Computed properties of TaCrPt6 (P-6m2)

This crystal was built from MoPt3 (Pmmn) by relaxing it anew from a structure of space group P63/mmc, then replacing 50% of the Mo by Cr in an ordered pattern, then replacing Mo by Ta.

Method
The geometry is from r2SCAN (our DFT code, 500 eV cutoff) under symmetry constraints. Values from the hybrid HSE06 (our DFT code) and PBEsol (our DFT code) follow a separate relaxation.

Computing times, on virtual CPUs of a shared AMD EPYC server
Method | k-points | One run
r2SCAN (our DFT code) | 8×8×8 | 2.4 min on 1 CPU
PBEsol (our DFT code) | 8×8×8 | 79 s on 1 CPU
r2SCAN (our DFT code, second run) | 8×8×8 | 77 s on 1 CPU
HSE06 (our DFT code) | 7×7×7 | 1.9 min on 12 CPUs
HISS (our DFT code) | 7×7×7 | 2.4 min on 12 CPUs
PBEsol+DMFT (w2dynamics) | 10×10×10 | not given
One run is the wall time to compute the 8-atom cell from scratch, at fixed geometry with those k-points, plus any analysis of its bands, orbitals and charges, which differs between methods. DMFT's k-points and times are for primitive cells, which can have fewer atoms, and one run covers its bands and all the iterations of its loop.

r2SCAN tends to overstate a metal's moments. HSE06 tends to make a metal's bands too wide and its moments too large, so a GGA is often nearer to measurement. The density of states is a broadened average over interpolated bands, and can be 20% or more from the value at the Fermi level itself. Bulk TaCrPt6 was computed with parallel spins. At its relaxed geometry under PBEsol, the lower of two antiparallel starts ends about 15 meV per magnetic atom higher, and no other order was tried.

Structure
data_TaCrPt6
_symmetry_space_group_name_H-M 'P-6m2'
_symmetry_Int_Tables_number 187
_cell_length_a 5.564
_cell_length_b 5.564
_cell_length_c 4.557
_cell_angle_alpha 90
_cell_angle_beta 90
_cell_angle_gamma 120
loop_
_atom_site_label
_atom_site_fract_x
_atom_site_fract_y
_atom_site_fract_z
Cr1 0.3333 0.6667 0
Ta1 0.6667 0.3333 0.5
Pt1 0.3336 0.1668 0
Pt2 0.1671 0.3343 0.5

Stability
At 0 K, PBEsol finds no imaginary vibration at the zone centre.

Properties
Property | r2SCAN | HSE06 | PBEsol
Formation energy (eV/atom) | −0.523 | −0.600 | −0.454
Spin moment per atom (μB) | 0.42 | 0.41 | 0.37
Volume per atom (Å³) | 15.27 | 15.26 | 14.96
Bulk modulus (GPa) | 259 | n/a | 275
Density of states at E_F (states/eV per atom) | 0.82 | 0.47 | 0.83
Shear modulus (GPa) | 87 | n/a | 97

It has no band gap in r2SCAN, and the states at the Fermi level are mainly Pt d and Cr d. It has none in HSE06 or HISS either. In Quantum ESPRESSO, PBEsol converged to another spin state. Dynamical mean-field theory (PBEsol+DMFT in w2dynamics; U = 4.5 eV and J = 0.7 eV on Cr d) describes the paramagnet at 600 K. Such results depend on U and J. The paramagnet is a bad metal, in which d electrons of Cr scatter too strongly to form quasiparticles, so it has no mass enhancement. It has unscreened d moments of up to 3.8 μB.